Computed properties of Sc5TiIn6 (Immm)

The starting structure is a calculated one from the Alexandria database (agm006067450).

Our DFT code relaxed the cell in r2SCAN, with our DFT code's soft PAW datasets, plane waves to 500 eV, Gaussian smearing of 0.1 eV. That geometry also served for the hybrid HSE06 (our DFT code). A copy was also relaxed with PBEsol (our DFT code).

Computing times, on virtual CPUs of a shared AMD EPYC server
Method | k-points | One run
r2SCAN (our DFT code) | 8×8×8 | 2 min on 4 CPUs
r2SCAN (VASP) | 8×8×8 | not given
PBEsol (our DFT code) | 8×8×8 | 2.2 min on 2 CPUs
r2SCAN (our DFT code, second run) | 8×8×8 | 1.7 min on 4 CPUs
HSE06 (our DFT code) | 8×8×8 | 2.6 min on 16 CPUs
HISS (our DFT code) | 8×8×8 | 3.4 min on 16 CPUs
PBEsol+DMFT (w2dynamics) | 8×8×8 | not given
One run is the wall time to compute the 12-atom cell from scratch, at fixed geometry with those k-points, plus any analysis of its bands, orbitals and charges, which differs between methods. DMFT's k-points and times are for primitive cells, which can have fewer atoms, and one run covers its bands and all the iterations of its loop.

r2SCAN tends to overstate a metal's moments. HSE06 tends to make a metal's bands too wide and its moments too large, so a GGA is often nearer to measurement. Bulk Sc5TiIn6 was computed with parallel spins. At its relaxed geometry under PBEsol, the lower of two antiparallel starts ends within 15 meV per magnetic atom, so the true order is left open. That test may not hold for r2SCAN, which finds much larger moments.

The crystal is orthorhombic (Immm). Its primitive cell in extended XYZ format, in Å:
12
Lattice="4.4611 0 0 -2.2306 4.383 6.68 2.2306 -4.383 6.68" pbc="T T T"
Sc 0 0 0
Sc 0 0 4.538
Sc 0 0 8.822
Sc 2.231 0 2.241
Sc 2.231 0 11.119
Ti 2.231 0 6.68
In 0 2.192 6.68
In 4.461 -2.192 6.68
In 2.231 -2.189 8.894
In 2.231 2.189 4.466
In 2.231 2.189 8.894
In 2.231 -2.189 4.466

Property | Method and value
Formation energy (eV/atom) | r2SCAN gives −0.525, PBEsol gives −0.443
Spin moment per atom (μB) | r2SCAN gives 0.32, HSE06 gives 0.31, PBEsol gives 0.25
Volume per atom (Å³) | r2SCAN gives 21.77, PBEsol gives 21.05
Bulk modulus (GPa) | PBEsol gives 77

It has no band gap in r2SCAN, and the states at the Fermi level are mainly Sc d. It has none in HSE06 or HISS either. In VASP, r2SCAN gives a spin moment per atom of 0.19 μB. Dynamical mean-field theory (PBEsol+DMFT in w2dynamics; U = 3.7 eV and J = 0.57 eV on Ti d) describes the paramagnet at 600 K. Such results depend on U and J. The paramagnet is a bad metal, in which d electrons of Ti scatter too strongly to form quasiparticles, so it has no mass enhancement. It has unscreened d moments of up to 1.2 μB.

At 0 K, PBEsol finds no imaginary vibration at the zone centre.